In3GaAl3As7 (R3m)

The starting structure is that of AlAs (F-43m), with 1/7 of the Al replaced by Ga and 3/7 of the Al replaced by In in one ordered arrangement.

How was it computed?
Structure relaxed by PBEsol in the program VASP. Also run on that structure: SCAN (VASP). Relaxed separately: the machine-learned potential MACE-MPA-0.

Computing times, on virtual CPUs of a shared server
Method | k-points | One run
PBEsol (VASP) | 7×7×1 | 5.1 min on 1 CPU
SCAN (VASP) | 7×7×1 | 29 min on 2 CPUs
MACE-MPA-0 | n/a | under 1 s on 1 CPU
One run is the wall time to compute the 14-atom cell from scratch, at fixed geometry with those k-points, plus any analysis of its bands, orbitals and charges, which differs between methods.

Where are the atoms?
data_In3GaAl3As7
_symmetry_space_group_name_H-M 'R3m'
_symmetry_Int_Tables_number 160
_cell_length_a 4.137
_cell_length_b 4.137
_cell_length_c 71.098
_cell_angle_alpha 90
_cell_angle_beta 90
_cell_angle_gamma 120
loop_
_atom_site_label
_atom_site_fract_x
_atom_site_fract_y
_atom_site_fract_z
Al1 0 0 0.2822
Al2 0 0 0.8582
Al3 0 0 0.1462
Ga1 0 0 0.5704
As1 0 0 0.3167
As2 0 0 0.605
As3 0 0 0.8928
As4 0 0 0.1809
As5 0 0 0.4689
As6 0 0 0.7513
As7 0 0 0.034
In1 0 0 0.9972
In2 0 0 0.4318
In3 0 0 0.7145

Al has 4 As at 2.45 to 2.51 Å; In has 4 As at 2.58 to 2.64 Å; Ga has 4 As at 2.46 to 2.51 Å.

What does the calculation predict?
Band gap (eV): PBEsol gives 0.10, SCAN gives 0.39
Formation energy (eV/atom): PBEsol gives −0.288, MACE-MPA-0 gives −0.333
Volume per atom (Å³): PBEsol gives 25.09, MACE-MPA-0 gives 25.96
Bulk modulus (GPa): MACE-MPA-0 gives 61

The PBEsol gap is so narrow that the bands may be crossed or inverted.

What is known of its stability?
At 0 K, MACE-MPA-0 finds no imaginary vibration in a supercell of 56 atoms.